Relaxed structures: Ba2Pt3CuSn4

Hydrostatic pressure was applied to Ba2Pt3CuSn4. The atoms and the lattice relaxed at each pressure.

Ba2Pt3CuSn4 (P-4m2), unstable to distortion according to a learned potential, relaxed in HSEsol:
{"group": "P-4m2", "cell": {"a": 4.7, "c": 10.537}, "sites": [["Ba", "2g", 0, 0.5, 0.2459], ["Cu", "1b", 0.5, 0.5, 0], ["Pt", "1a", 0, 0, 0], ["Pt", "2g", 0, 0.5, 0.625], ["Sn", "1c", 0.5, 0.5, 0.5], ["Sn", "1d", 0, 0, 0.5], ["Sn", "2g", 0, 0.5, 0.8798]]}

Ba2Pt3CuSn4 (P-4m2), at 0.5 GPa, relaxed in r2SCAN:
{"group": "P-4m2", "cell": {"a": 4.741, "c": 10.656}, "sites": [["Ba", "2g", 0, 0.5, 0.2449], ["Cu", "1b", 0.5, 0.5, 0], ["Pt", "1a", 0, 0, 0], ["Pt", "2g", 0, 0.5, 0.6251], ["Sn", "1c", 0.5, 0.5, 0.5], ["Sn", "1d", 0, 0, 0.5], ["Sn", "2g", 0, 0.5, 0.8801]]}

Ba2Pt3CuSn4 (P-4m2), at 0.5 GPa, relaxed in PBEsol:
{"group": "P-4m2", "cell": {"a": 4.7, "c": 10.56}, "sites": [["Ba", "2g", 0, 0.5, 0.2448], ["Cu", "1b", 0.5, 0.5, 0], ["Pt", "1a", 0, 0, 0], ["Pt", "2g", 0, 0.5, 0.6265], ["Sn", "1c", 0.5, 0.5, 0.5], ["Sn", "1d", 0, 0, 0.5], ["Sn", "2g", 0, 0.5, 0.8798]]}

Ba2Pt3CuSn4 (P-4m2), at 0.5 GPa, relaxed in HSE06:
{"group": "P-4m2", "cell": {"a": 4.738, "c": 10.633}, "sites": [["Ba", "2g", 0, 0.5, 0.246], ["Cu", "1b", 0.5, 0.5, 0], ["Pt", "1a", 0, 0, 0], ["Pt", "2g", 0, 0.5, 0.6248], ["Sn", "1c", 0.5, 0.5, 0.5], ["Sn", "1d", 0, 0, 0.5], ["Sn", "2g", 0, 0.5, 0.8797]]}

Ba2Pt3CuSn4 (P-4m2), at 0.5 GPa, relaxed in HSEsol:
{"group": "P-4m2", "cell": {"a": 4.691, "c": 10.519}, "sites": [["Ba", "2g", 0, 0.5, 0.2459], ["Cu", "1b", 0.5, 0.5, 0], ["Pt", "1a", 0, 0, 0], ["Pt", "2g", 0, 0.5, 0.6254], ["Sn", "1c", 0.5, 0.5, 0.5], ["Sn", "1d", 0, 0, 0.5], ["Sn", "2g", 0, 0.5, 0.8798]]}

Ba2Pt3CuSn4 (P-4m2), at 1 GPa, relaxed in r2SCAN:
{"group": "P-4m2", "cell": {"a": 4.732, "c": 10.637}, "sites": [["Ba", "2g", 0, 0.5, 0.2449], ["Cu", "1b", 0.5, 0.5, 0], ["Pt", "1a", 0, 0, 0], ["Pt", "2g", 0, 0.5, 0.6253], ["Sn", "1c", 0.5, 0.5, 0.5], ["Sn", "1d", 0, 0, 0.5], ["Sn", "2g", 0, 0.5, 0.8801]]}

Ba2Pt3CuSn4 (P-4m2), at 1 GPa, relaxed in PBEsol:
{"group": "P-4m2", "cell": {"a": 4.691, "c": 10.543}, "sites": [["Ba", "2g", 0, 0.5, 0.2448], ["Cu", "1b", 0.5, 0.5, 0], ["Pt", "1a", 0, 0, 0], ["Pt", "2g", 0, 0.5, 0.6266], ["Sn", "1c", 0.5, 0.5, 0.5], ["Sn", "1d", 0, 0, 0.5], ["Sn", "2g", 0, 0.5, 0.8797]]}

Ba2Pt3CuSn4 (P-4m2), at 1 GPa, relaxed in HSE06:
{"group": "P-4m2", "cell": {"a": 4.729, "c": 10.613}, "sites": [["Ba", "2g", 0, 0.5, 0.246], ["Cu", "1b", 0.5, 0.5, 0], ["Pt", "1a", 0, 0, 0], ["Pt", "2g", 0, 0.5, 0.625], ["Sn", "1c", 0.5, 0.5, 0.5], ["Sn", "1d", 0, 0, 0.5], ["Sn", "2g", 0, 0.5, 0.8797]]}

Ba2Pt3CuSn4 (P-4m2), at 1 GPa, relaxed in HSEsol:
{"group": "P-4m2", "cell": {"a": 4.683, "c": 10.5}, "sites": [["Ba", "2g", 0, 0.5, 0.2459], ["Cu", "1b", 0.5, 0.5, 0], ["Pt", "1a", 0, 0, 0], ["Pt", "2g", 0, 0.5, 0.6256], ["Sn", "1c", 0.5, 0.5, 0.5], ["Sn", "1d", 0, 0, 0.5], ["Sn", "2g", 0, 0.5, 0.8798]]}

Ba2Pt3CuSn4 (P-4m2), at 1.5 GPa, relaxed in r2SCAN:
{"group": "P-4m2", "cell": {"a": 4.723, "c": 10.618}, "sites": [["Ba", "2g", 0, 0.5, 0.2449], ["Cu", "1b", 0.5, 0.5, 0], ["Pt", "1a", 0, 0, 0], ["Pt", "2g", 0, 0.5, 0.6255], ["Sn", "1c", 0.5, 0.5, 0.5], ["Sn", "1d", 0, 0, 0.5], ["Sn", "2g", 0, 0.5, 0.88]]}

Ba2Pt3CuSn4 (P-4m2), at 1.5 GPa, relaxed in PBEsol:
{"group": "P-4m2", "cell": {"a": 4.683, "c": 10.526}, "sites": [["Ba", "2g", 0, 0.5, 0.2448], ["Cu", "1b", 0.5, 0.5, 0], ["Pt", "1a", 0, 0, 0], ["Pt", "2g", 0, 0.5, 0.6268], ["Sn", "1c", 0.5, 0.5, 0.5], ["Sn", "1d", 0, 0, 0.5], ["Sn", "2g", 0, 0.5, 0.8797]]}

Ba2Pt3CuSn4 (P-4m2), at 1.5 GPa, relaxed in HSE06:
{"group": "P-4m2", "cell": {"a": 4.72, "c": 10.594}, "sites": [["Ba", "2g", 0, 0.5, 0.246], ["Cu", "1b", 0.5, 0.5, 0], ["Pt", "1a", 0, 0, 0], ["Pt", "2g", 0, 0.5, 0.6253], ["Sn", "1c", 0.5, 0.5, 0.5], ["Sn", "1d", 0, 0, 0.5], ["Sn", "2g", 0, 0.5, 0.8797]]}

Ba2Pt3CuSn4 (P-4m2), at 1.5 GPa, relaxed in HSEsol:
{"group": "P-4m2", "cell": {"a": 4.675, "c": 10.483}, "sites": [["Ba", "2g", 0, 0.5, 0.2459], ["Cu", "1b", 0.5, 0.5, 0], ["Pt", "1a", 0, 0, 0], ["Pt", "2g", 0, 0.5, 0.6258], ["Sn", "1c", 0.5, 0.5, 0.5], ["Sn", "1d", 0, 0, 0.5], ["Sn", "2g", 0, 0.5, 0.8798]]}
